Relaxed structures: Y5Ir3

One point defect at a time was put into Y5Ir3: Ir-on-Y antisite (6-fold site); Ir-on-Y antisite (5-fold site); Ir vacancy (10-fold site). The perfect cell has 32 atoms. Its lattice was held, and the atoms relaxed.

Y5Ir3 (Cc), relaxed in r2SCAN:
{"group": "Cc", "cell": {"a": 12.671, "b": 11.012, "c": 6.267, "beta": 119.64}, "sites": [["Ir", "4a", 0.1549, 0.3451, 0.8671], ["Ir", "4a", 0.3452, 0.1548, 0.5574], ["Ir", "4a", 0.5, 0.5, 0.0671], ["Y", "4a", 0, 0.5, 0.9988], ["Y", "4a", 0.0808, 0.2072, 0.4036], ["Y", "4a", 0.2072, 0.0808, 0.03], ["Y", "4a", 0.2928, 0.4192, 0.6156], ["Y", "4a", 0.4192, 0.2928, 0.2421]]}

Y5Ir3 (Cc), relaxed in PBEsol:
{"group": "Cc", "cell": {"a": 12.522, "b": 10.917, "c": 6.132, "beta": 119.32}, "sites": [["Ir", "4a", 0.1556, 0.3444, 0.876], ["Ir", "4a", 0.3444, 0.1556, 0.5648], ["Ir", "4a", 0.5, 0.5, 0.5641], ["Y", "4a", 0.0812, 0.2081, 0.3995], ["Y", "4a", 0.2081, 0.0811, 0.0264], ["Y", "4a", 0.2919, 0.4188, 0.6102], ["Y", "4a", 0.4188, 0.2918, 0.237], ["Y", "4a", 0.5, 0, 0.0037]]}

A neutral Ir-on-Y antisite (6-fold site) in Y5Ir3 (Cc), 32-atom cell, relaxed in r2SCAN:
32
Lattice="-5.5062 5.5062 3.1335 5.5062 5.5062 3.1335 5.5062 5.5062 -9.4006" pbc="T T T"
Y 6.418 7.708 -7.44
Ir 5.492 5.51 -5.903
Ir 0.026 10.945 -5.926
Ir 7.127 9.241 -5.016
Ir 3.77 12.597 -5.024
Ir 1.656 7.169 -4.837
Y 8.674 11.863 -4.392
Y 6.367 14.13 -4.413
Y 3.176 4.635 -4.256
Y 4.564 7.761 -4.255
Y 2.274 10.096 -4.293
Y 5.46 10.984 -3.124
Y 0.045 5.553 -2.77
Ir 5.476 5.518 -2.716
Ir 1.859 3.684 -1.767
Ir -1.774 7.33 -1.673
Ir 3.821 9.309 -1.618
Y 0.922 8.791 -1.155
Y 6.358 7.81 -1.095
Y 2.283 11.925 -1.077
Y 4.618 14.209 -1.117
Y 3.092 6.35 -0.992
Ir 0.216 6.451 0.086
Ir -1.916 3.584 1.25
Y -0.864 8.644 1.843
Y -3.187 6.31 1.889
Ir 1.922 7.275 1.912
Y 3.236 4.594 1.992
Y 4.696 7.815 2.019
Y 2.389 10.163 1.972
Y -0.078 5.371 2.822
Ir -0.017 10.972 3.462

A neutral Ir-on-Y antisite (6-fold site) in Y5Ir3 (Cc), 32-atom cell, relaxed in PBEsol:
32
Lattice="-5.4586 5.4586 3.0662 5.4586 5.4586 3.0662 5.4586 5.4586 -9.1985" pbc="T T T"
Y 6.329 7.673 -7.336
Ir 5.438 5.458 -5.788
Ir -0.003 10.861 -5.838
Ir 7.064 9.166 -4.873
Ir 3.721 12.512 -4.87
Ir 1.636 7.122 -4.655
Y 8.576 11.759 -4.33
Y 6.301 14.004 -4.329
Y 3.152 4.589 -4.167
Y 4.527 7.709 -4.202
Y 2.239 10.009 -4.227
Y 5.413 10.892 -3.033
Y 0.043 5.503 -2.688
Ir 5.443 5.465 -2.688
Ir 1.85 3.681 -1.599
Ir -1.746 7.281 -1.575
Ir 3.783 9.245 -1.483
Y 6.321 7.76 -1.1
Y 0.895 8.647 -1.137
Y 2.267 11.812 -1.096
Y 4.554 14.083 -1.117
Y 3.1 6.322 -1.047
Ir 0.351 6.18 0.117
Ir -1.895 3.561 1.235
Y 3.148 4.553 1.85
Y -3.148 6.265 1.826
Y -0.852 8.55 1.795
Y 4.654 7.78 1.923
Y 2.376 10.08 1.893
Ir 1.902 7.273 1.963
Y -0.083 5.33 2.788
Ir -0.017 10.889 3.374

A neutral Ir-on-Y antisite (5-fold site) in Y5Ir3 (Cc), 32-atom cell, relaxed in r2SCAN:
32
Lattice="-5.5062 5.5062 3.1335 5.5062 5.5062 3.1335 5.5062 5.5062 -9.4006" pbc="T T T"
Y 6.487 7.828 -7.528
Y 3.34 6.47 -7.402
Ir 0.056 11.04 -5.997
Ir 7.157 9.306 -5.052
Ir 1.809 7.224 -4.893
Y 2.367 10.194 -4.48
Ir 3.883 12.797 -4.312
Y 6.392 14.234 -4.313
Y 3.262 4.695 -4.246
Y 4.722 7.776 -4.205
Y 5.668 10.935 -3.115
Ir 0.07 11.02 -2.807
Ir -1.688 7.347 -1.961
Ir 3.838 9.306 -1.823
Ir 1.61 4.014 -1.672
Y 4.642 14.275 -1.304
Y 0.873 8.771 -1.156
Y 2.318 11.872 -1.22
Y 3.229 6.413 -1.057
Y 6.604 7.656 -0.924
Y -0.258 5.703 0.031
Y 5.481 11.034 -0.006
Ir 5.469 5.493 0.467
Ir 0.004 10.984 0.472
Ir -1.659 3.7 1.325
Ir 1.546 7.255 1.403
Ir -3.093 5.858 1.868
Y 4.8 7.841 2.01
Y 3.145 4.806 2.052
Y -1.429 8.44 2.147
Y 2.149 9.967 2.073
Y -0.202 5.55 3.147

A neutral Ir-on-Y antisite (5-fold site) in Y5Ir3 (Cc), 32-atom cell, relaxed in PBEsol:
32
Lattice="-5.4586 5.4586 3.0662 5.4586 5.4586 3.0662 5.4586 5.4586 -9.1985" pbc="T T T"
Y 6.427 7.766 -7.465
Y 3.291 6.387 -7.271
Y 5.281 10.98 -6.079
Ir 0.042 10.946 -5.902
Ir 7.124 9.196 -4.936
Ir 1.806 7.16 -4.739
Y 2.364 10.117 -4.456
Y 6.346 14.096 -4.279
Y 3.243 4.635 -4.186
Y 4.678 7.716 -4.175
Ir 3.834 12.68 -4.125
Y -0.007 5.468 -3.027
Y 5.632 10.821 -3.016
Ir 0.077 10.916 -2.777
Ir -1.694 7.247 -1.853
Ir 3.841 9.184 -1.724
Ir 1.569 3.91 -1.504
Y 4.626 14.12 -1.286
Y 2.324 11.777 -1.24
Y 3.17 6.342 -1.079
Y 0.889 8.693 -1.139
Y 6.48 7.647 -0.913
Y -0.218 5.638 0.075
Ir 5.406 5.455 0.43
Ir -0.002 10.89 0.437
Ir -1.661 3.683 1.381
Ir 1.563 7.226 1.46
Ir -3.088 5.877 1.818
Y 4.616 7.782 1.938
Y 3.104 4.721 1.969
Y -1.355 8.396 2.028
Y 2.172 10.001 2.023

A neutral Ir vacancy (10-fold site) in Y5Ir3 (Cc), 32-atom cell, relaxed in r2SCAN:
31
Lattice="-5.5062 5.5062 3.1335 5.5062 5.5062 3.1335 5.5062 5.5062 -9.4006" pbc="T T T"
Ir 5.494 5.503 -8.91
Y 6.427 7.808 -7.459
Y 5.492 10.991 -6.263
Ir 1.821 7.167 -5.009
Ir 7.178 9.2 -4.981
Ir 3.778 12.687 -4.887
Y 2.324 10.08 -4.333
Y 8.707 11.954 -4.341
Y 3.246 4.656 -4.191
Y 4.673 7.773 -4.184
Y 6.361 14.235 -4.239
Y 0.025 5.537 -3.15
Y 5.54 10.987 -3.13
Ir -1.647 7.327 -1.893
Ir 3.721 9.345 -1.871
Ir 1.713 3.831 -1.809
Y 4.551 14.209 -1.215
Y 3.225 6.437 -1.083
Y 6.455 7.781 -1.079
Y 0.86 8.741 -1.047
Y 2.285 11.845 -1.046
Y -0.033 5.528 -0.018
Ir 5.504 5.521 0.463
Ir 0.009 11.015 0.469
Ir -1.698 3.786 1.36
Ir 1.673 7.218 1.354
Y 3.213 4.64 2.014
Y -3.231 6.386 2.034
Y 4.625 7.801 2.015
Y -0.93 8.739 2.073
Y 2.246 10.063 2.077

A neutral Ir vacancy (10-fold site) in Y5Ir3 (Cc), 32-atom cell, relaxed in PBEsol:
31
Lattice="-5.4586 5.4586 3.0662 5.4586 5.4586 3.0662 5.4586 5.4586 -9.1985" pbc="T T T"
Ir 5.447 5.451 -8.768
Y 6.36 7.74 -7.314
Y 5.45 10.903 -6.097
Ir 1.794 7.125 -4.842
Ir 7.143 9.132 -4.822
Ir 3.734 12.586 -4.721
Y 2.309 10 -4.263
Y 8.633 11.826 -4.257
Y 6.328 14.096 -4.186
Y 3.21 4.608 -4.126
Y 4.624 7.712 -4.136
Y 0.016 5.479 -3.05
Y 5.496 10.888 -3.033
Ir -1.656 7.252 -1.807
Ir 3.694 9.247 -1.787
Ir 1.702 3.787 -1.716
Y 4.535 14.075 -1.208
Y 3.177 6.381 -1.09
Y 6.387 7.735 -1.086
Y 0.857 8.666 -1.059
Y 2.269 11.754 -1.069
Y -0.036 5.482 0.017
Ir 5.456 5.475 0.427
Ir 0.008 10.923 0.445
Ir -1.692 3.739 1.395
Ir 1.666 7.171 1.366
Y 3.174 4.581 1.935
Y -3.194 6.348 1.965
Y 4.568 7.741 1.95
Y -0.914 8.653 1.999
Y 2.248 9.998 1.999
